NbAlB4 (Pmmm)

NbAlB4 was built from ZrAlB4 (Pmmm; itself made from ZrB2 by substitution) by replacing Zr by Nb.

Method
Structure relaxed by PBE in the program VASP. Relaxed separately: the machine-learned potential PET-OMat-S.

Computing times, on virtual CPUs of a shared server
Method | k-points | One run
PBE (VASP) | 13×11×7 | 2.5 min on 1 CPU
PET-OMat-S | n/a | under 1 s on 1 CPU
One run is the wall time to compute the 6-atom cell from scratch, at fixed geometry with those k-points, plus any analysis of its bands, orbitals and charges, which differs between methods.

The density of states is a broadened average over interpolated bands, and can be 20% or more from the value at the Fermi level itself.

Properties
Method | Formation energy (eV/atom) | Volume per atom (Å³) | Bulk modulus (GPa) | Density of states at E_F (states/eV per atom)
PBE | −0.347 | 8.87 | n/a | 0.22
PET-OMat-S | −0.328 | 8.96 | 235 | n/a

It has no band gap in PBE, and the states at the Fermi level are mainly Nb d and B p.

Stability
At 0 K, PET-OMat-S finds no imaginary vibration in a supercell of 48 atoms.

Structure
The crystal is orthorhombic (Pmmm). Its primitive cell in POSCAR format:
NbAlB4
1.0
3.0437 0 0
0 3.3065 0
0 0 5.2854
B Al Nb
4 1 1
Direct
0 0.5 0.6707
0.5 0.5 0.8376
0.5 0.5 0.1624
0 0.5 0.3293
0 0 0
0.5 0 0.5